Relaxed structures: BaSrNb2O6

In BaSrNb2O6, a fraction x of the Sr atoms was replaced by Ca. Every composition used one cell of 20 atoms with 2 of these sites, and the atoms and the lattice relaxed.

Ba2SrCaNb4O12 (I4/mmm), relaxed in PBEsol (Quantum ESPRESSO):
{"group": "I4/mmm", "cell": {"a": 5.712, "c": 16.163}, "sites": [["Ba", "4e", 0, 0, 0.2496], ["Ca", "2a", 0, 0, 0], ["Nb", "8g", 0, 0.5, 0.1228], ["O", "4c", 0, 0.5, 0], ["O", "4d", 0, 0.5, 0.25], ["O", "16m", 0.249, 0.249, 0.1206], ["Sr", "2b", 0, 0, 0.5]]}
